Relaxed structures: MgNbGa2

In MgNbGa2, one Mg atom in 8 was replaced by Al, Zn or Cd. All runs used one cell of 32 atoms, in which the atoms and the lattice relaxed.

MgNbGa2 (P4/mmm), relaxed in r2SCAN+rVV10:
{"group": "P4/mmm", "cell": {"a": 4.1, "c": 3.879}, "sites": [["Ga", "2e", 0, 0.5, 0.5], ["Mg", "1a", 0, 0, 0], ["Nb", "1c", 0.5, 0.5, 0]]}

MgNbGa2 (P4/mmm), relaxed in HSE06:
{"group": "P4/mmm", "cell": {"a": 4.103, "c": 3.911}, "sites": [["Ga", "2e", 0, 0.5, 0.5], ["Mg", "1a", 0, 0, 0], ["Nb", "1c", 0.5, 0.5, 0]]}

Al substituting for Mg in MgNbGa2 (P4/mmm), 1 in 8, relaxed in r2SCAN:
{"group": "I4/mmm", "cell": {"a": 8.194, "c": 15.606}, "sites": [["Al", "2a", 0, 0, 0], ["Ga", "16n", 0, 0.2468, 0.3764], ["Ga", "16n", 0, 0.2476, 0.1266], ["Mg", "2b", 0, 0, 0.5], ["Mg", "4c", 0, 0.5, 0], ["Mg", "4d", 0, 0.5, 0.25], ["Mg", "4e", 0, 0, 0.2527], ["Nb", "8f", 0.25, 0.25, 0.25], ["Nb", "8h", 0.2397, 0.2397, 0]]}

Al substituting for Mg in MgNbGa2 (P4/mmm), 1 in 8, relaxed in PBEsol:
{"group": "I4/mmm", "cell": {"a": 8.184, "c": 15.427}, "sites": [["Al", "2a", 0, 0, 0], ["Ga", "16n", 0, 0.247, 0.3766], ["Ga", "16n", 0, 0.2475, 0.1267], ["Mg", "2b", 0, 0, 0.5], ["Mg", "4c", 0, 0.5, 0], ["Mg", "4d", 0, 0.5, 0.25], ["Mg", "4e", 0, 0, 0.2527], ["Nb", "8f", 0.25, 0.25, 0.25], ["Nb", "8h", 0.2398, 0.2398, 0]]}

Al substituting for Mg in MgNbGa2 (P4/mmm), 1 in 8, relaxed in r2SCAN+rVV10:
{"group": "I4/mmm", "cell": {"a": 8.167, "c": 15.565}, "sites": [["Al", "2a", 0, 0, 0], ["Ga", "16n", 0, 0.2469, 0.3764], ["Ga", "16n", 0, 0.2477, 0.1266], ["Mg", "2b", 0, 0, 0.5], ["Mg", "4c", 0, 0.5, 0], ["Mg", "4d", 0, 0.5, 0.25], ["Mg", "4e", 0, 0, 0.2527], ["Nb", "8f", 0.25, 0.25, 0.25], ["Nb", "8h", 0.2401, 0.2401, 0]]}

Al substituting for Mg in MgNbGa2 (P4/mmm), 1 in 8, relaxed in HSE06:
{"group": "I4/mmm", "cell": {"a": 8.174, "c": 15.695}, "sites": [["Al", "2a", 0, 0, 0], ["Ga", "16n", 0, 0.2475, 0.3762], ["Ga", "16n", 0, 0.2489, 0.1265], ["Mg", "2b", 0, 0, 0.5], ["Mg", "4c", 0, 0.5, 0], ["Mg", "4d", 0, 0.5, 0.25], ["Mg", "4e", 0, 0, 0.2524], ["Nb", "8f", 0.25, 0.25, 0.25], ["Nb", "8h", 0.2396, 0.2396, 0]]}

Zn substituting for Mg in MgNbGa2 (P4/mmm), 1 in 8, relaxed in r2SCAN:
{"group": "I4/mmm", "cell": {"a": 8.194, "c": 15.555}, "sites": [["Ga", "16n", 0, 0.2473, 0.1252], ["Ga", "16n", 0, 0.248, 0.376], ["Mg", "2b", 0, 0, 0.5], ["Mg", "4c", 0, 0.5, 0], ["Mg", "4d", 0, 0.5, 0.25], ["Mg", "4e", 0, 0, 0.2521], ["Nb", "8f", 0.25, 0.25, 0.25], ["Nb", "8h", 0.2434, 0.2434, 0], ["Zn", "2a", 0, 0, 0]]}

Zn substituting for Mg in MgNbGa2 (P4/mmm), 1 in 8, relaxed in PBEsol:
{"group": "I4/mmm", "cell": {"a": 8.182, "c": 15.377}, "sites": [["Ga", "16n", 0, 0.2467, 0.1252], ["Ga", "16n", 0, 0.2482, 0.3761], ["Mg", "2b", 0, 0, 0.5], ["Mg", "4c", 0, 0.5, 0], ["Mg", "4d", 0, 0.5, 0.25], ["Mg", "4e", 0, 0, 0.2521], ["Nb", "8f", 0.25, 0.25, 0.25], ["Nb", "8h", 0.2433, 0.2433, 0], ["Zn", "2a", 0, 0, 0]]}

Zn substituting for Mg in MgNbGa2 (P4/mmm), 1 in 8, relaxed in r2SCAN+rVV10:
{"group": "I4/mmm", "cell": {"a": 8.168, "c": 15.512}, "sites": [["Ga", "16n", 0, 0.2472, 0.1252], ["Ga", "16n", 0, 0.248, 0.376], ["Mg", "2b", 0, 0, 0.5], ["Mg", "4c", 0, 0.5, 0], ["Mg", "4d", 0, 0.5, 0.25], ["Mg", "4e", 0, 0, 0.252], ["Nb", "8f", 0.25, 0.25, 0.25], ["Nb", "8h", 0.2436, 0.2436, 0], ["Zn", "2a", 0, 0, 0]]}

Zn substituting for Mg in MgNbGa2 (P4/mmm), 1 in 8, relaxed in HSE06:
{"group": "I4/mmm", "cell": {"a": 8.177, "c": 15.636}, "sites": [["Ga", "16n", 0, 0.2482, 0.125], ["Ga", "16n", 0, 0.2488, 0.3757], ["Mg", "2b", 0, 0, 0.5], ["Mg", "4c", 0, 0.5, 0], ["Mg", "4d", 0, 0.5, 0.25], ["Mg", "4e", 0, 0, 0.2516], ["Nb", "8f", 0.25, 0.25, 0.25], ["Nb", "8h", 0.2447, 0.2447, 0], ["Zn", "2a", 0, 0, 0]]}

Cd substituting for Mg in MgNbGa2 (P4/mmm), 1 in 8, relaxed in r2SCAN:
{"group": "I4/mmm", "cell": {"a": 8.248, "c": 15.554}, "sites": [["Cd", "2a", 0, 0, 0], ["Ga", "16n", 0, 0.2509, 0.375], ["Ga", "16n", 0, 0.2556, 0.1257], ["Mg", "2b", 0, 0, 0.5], ["Mg", "4c", 0, 0.5, 0], ["Mg", "4d", 0, 0.5, 0.25], ["Mg", "4e", 0, 0, 0.2494], ["Nb", "8f", 0.25, 0.25, 0.25], ["Nb", "8h", 0.2497, 0.2497, 0.5]]}

Cd substituting for Mg in MgNbGa2 (P4/mmm), 1 in 8, relaxed in PBEsol:
{"group": "I4/mmm", "cell": {"a": 8.235, "c": 15.371}, "sites": [["Cd", "2a", 0, 0, 0], ["Ga", "16n", 0, 0.2501, 0.375], ["Ga", "16n", 0, 0.2542, 0.1256], ["Mg", "2b", 0, 0, 0.5], ["Mg", "4c", 0, 0.5, 0], ["Mg", "4d", 0, 0.5, 0.25], ["Mg", "4e", 0, 0, 0.2494], ["Nb", "8f", 0.25, 0.25, 0.25], ["Nb", "8h", 0.2499, 0.2499, 0.5]]}

Cd substituting for Mg in MgNbGa2 (P4/mmm), 1 in 8, relaxed in r2SCAN+rVV10:
{"group": "I4/mmm", "cell": {"a": 8.221, "c": 15.508}, "sites": [["Cd", "2a", 0, 0, 0], ["Ga", "16n", 0, 0.2511, 0.375], ["Ga", "16n", 0, 0.2556, 0.1257], ["Mg", "2b", 0, 0, 0.5], ["Mg", "4c", 0, 0.5, 0], ["Mg", "4d", 0, 0.5, 0.25], ["Mg", "4e", 0, 0, 0.2494], ["Nb", "8f", 0.25, 0.25, 0.25], ["Nb", "8h", 0.2496, 0.2496, 0.5]]}

Cd substituting for Mg in MgNbGa2 (P4/mmm), 1 in 8, relaxed in HSE06:
{"group": "I4/mmm", "cell": {"a": 8.23, "c": 15.634}, "sites": [["Cd", "2a", 0, 0, 0], ["Ga", "16n", 0, 0.2509, 0.375], ["Ga", "16n", 0, 0.2551, 0.1256], ["Mg", "2b", 0, 0, 0.5], ["Mg", "4c", 0, 0.5, 0], ["Mg", "4d", 0, 0.5, 0.25], ["Mg", "4e", 0, 0, 0.2494], ["Nb", "8f", 0.25, 0.25, 0.25], ["Nb", "8h", 0.249, 0.249, 0.5]]}
